Relaxed structures: TaSe2

In TaSe2, a fraction x of the Se atoms was replaced by S. Every composition used one cell of 12 atoms with 8 of these sites, and the atoms and the lattice relaxed.

TaSe2 (R-3m), relaxed in SCAN+rVV10 (VASP):
{"group": "R-3m", "cell": {"a": 3.467, "c": 19.41}, "sites": [["Se", "6c", 0, 0, 0.249], ["Ta", "3a", 0, 0, 0]]}

TaSe2 (R-3m), relaxed in HSE06+D3(BJ) (our DFT code):
{"group": "R-3m", "cell": {"a": 3.404, "c": 18.576}, "sites": [["Se", "6c", 0, 0, 0.2442], ["Ta", "3a", 0, 0, 0]]}

Ta4Se5S3 (Cm), relaxed in r2SCAN+D3(BJ) (our DFT code):
{"group": "Cm", "cell": {"a": 11.886, "b": 6.871, "c": 7.515, "beta": 122.72}, "sites": [["S", "2a", 0.2452, 0.5, 0.2304], ["S", "2a", 0.2519, 0.5, 0.7616], ["S", "2a", 0.2533, 0, 0.7665], ["Se", "2a", 0.2543, 0, 0.2569], ["Se", "4b", 0.0067, 0.2506, 0.2624], ["Se", "4b", 0.4928, 0.2509, 0.7352], ["Ta", "2a", 0.4967, 0.5, 0.9978], ["Ta", "2a", 0.4989, 0, 0.997], ["Ta", "4b", 0.2503, 0.2532, 0.9974]]}

Ta4Se5S3 (Cm), relaxed in rVV10 (our DFT code):
{"group": "Cm", "cell": {"a": 12.037, "b": 6.959, "c": 7.603, "beta": 123.1}, "sites": [["S", "2a", 0.2464, 0.5, 0.2319], ["S", "2a", 0.2503, 0.5, 0.7594], ["S", "2a", 0.2519, 0, 0.7647], ["Se", "2a", 0.2562, 0, 0.2601], ["Se", "4b", 0.0089, 0.2506, 0.2663], ["Se", "4b", 0.4907, 0.251, 0.7313], ["Ta", "2a", 0.4965, 0.5, 0.9975], ["Ta", "2a", 0.4989, 0, 0.9969], ["Ta", "4b", 0.2503, 0.2533, 0.9972]]}

Ta4Se5S3 (Cm), relaxed in SCAN+rVV10 (VASP):
{"group": "Cm", "cell": {"a": 11.842, "b": 6.847, "c": 7.566, "beta": 122.64}, "sites": [["S", "2a", 0.2454, 0.5, 0.2287], ["S", "2a", 0.2517, 0.5, 0.7634], ["S", "2a", 0.2531, 0, 0.7685], ["Se", "2a", 0.2545, 0, 0.2553], ["Se", "4b", 0.0068, 0.2507, 0.2607], ["Se", "4b", 0.4927, 0.2509, 0.7367], ["Ta", "2a", 0.4964, 0.5, 0.9977], ["Ta", "2a", 0.4989, 0, 0.9966], ["Ta", "4b", 0.2505, 0.2532, 0.9975]]}

Ta4Se3S5 (Cm), relaxed in rVV10 (our DFT code):
{"group": "Cm", "cell": {"a": 11.927, "b": 6.896, "c": 7.523, "beta": 123.46}, "sites": [["S", "2a", 0.2471, 0, 0.7522], ["S", "4b", 0.4992, 0.2497, 0.7577], ["S", "4b", 0.5, 0.2506, 0.2392], ["Se", "2a", 0.2367, 0.5, 0.7239], ["Se", "2a", 0.2603, 0.5, 0.2682], ["Se", "2a", 0.2614, 0, 0.2732], ["Ta", "2a", 0.4972, 0, 0.9973], ["Ta", "2a", 0.499, 0.5, 0.9972], ["Ta", "4b", 0.2501, 0.2466, 0.9972]]}

Ta4Se3S5 (Cm), relaxed in SCAN+rVV10 (VASP):
{"group": "Cm", "cell": {"a": 11.739, "b": 6.787, "c": 7.477, "beta": 122.88}, "sites": [["S", "2a", 0.2492, 0, 0.7569], ["S", "4b", 0.0009, 0.2506, 0.7613], ["S", "4b", 0.4982, 0.2507, 0.2356], ["Se", "2a", 0.2392, 0.5, 0.7296], ["Se", "2a", 0.2579, 0.5, 0.2631], ["Se", "2a", 0.2587, 0, 0.2673], ["Ta", "2a", 0.4973, 0, 0.9979], ["Ta", "2a", 0.4991, 0.5, 0.9967], ["Ta", "4b", 0.2502, 0.2469, 0.9974]]}

Ta4Se3S5 (Cm), relaxed in HSE06+D3(BJ) (our DFT code):
{"group": "Cm", "cell": {"a": 11.562, "b": 6.687, "c": 7.206, "beta": 123.37}, "sites": [["S", "2a", 0.2453, 0, 0.7432], ["S", "4b", 0.0021, 0.2498, 0.2488], ["S", "4b", 0.497, 0.25, 0.7481], ["Se", "2a", 0.2357, 0.5, 0.7168], ["Se", "2a", 0.2616, 0.5, 0.2759], ["Se", "2a", 0.2626, 0, 0.2805], ["Ta", "2a", 0.4976, 0, 0.9972], ["Ta", "2a", 0.4992, 0.5, 0.998], ["Ta", "4b", 0.2499, 0.2471, 0.9973]]}

Ta4SeS7 (R3m), relaxed in rVV10 (our DFT code):
{"group": "R3m", "cell": {"a": 6.833, "c": 18.494}, "sites": [["S", "3a", 0, 0, 0.2517], ["S", "9b", 0.1668, 0.3337, 0.0843], ["S", "9b", 0.167, 0.334, 0.5834], ["Se", "3a", 0, 0, 0.7414], ["Ta", "3a", 0, 0, 0.5008], ["Ta", "9b", 0.1685, 0.337, 0.8343]]}

Ta4SeS7 (R3m), relaxed in SCAN+rVV10 (VASP):
{"group": "R3m", "cell": {"a": 6.727, "c": 18.518}, "sites": [["S", "3a", 0, 0, 0.7501], ["S", "9b", 0.1669, 0.3337, 0.5857], ["S", "9b", 0.167, 0.3339, 0.0821], ["Se", "3a", 0, 0, 0.2431], ["Ta", "3a", 0, 0, 0.0009], ["Ta", "9b", 0.1684, 0.3367, 0.3342]]}

TaS2 (R-3m), relaxed in SCAN+rVV10 (VASP):
{"group": "R-3m", "cell": {"a": 3.35, "c": 18.307}, "sites": [["S", "6c", 0, 0, 0.2504], ["Ta", "3a", 0, 0, 0]]}

TaS2 (R-3m), relaxed in HSE06+D3(BJ) (our DFT code):
{"group": "R-3m", "cell": {"a": 3.304, "c": 17.603}, "sites": [["S", "6c", 0, 0, 0.2463], ["Ta", "3a", 0, 0, 0]]}
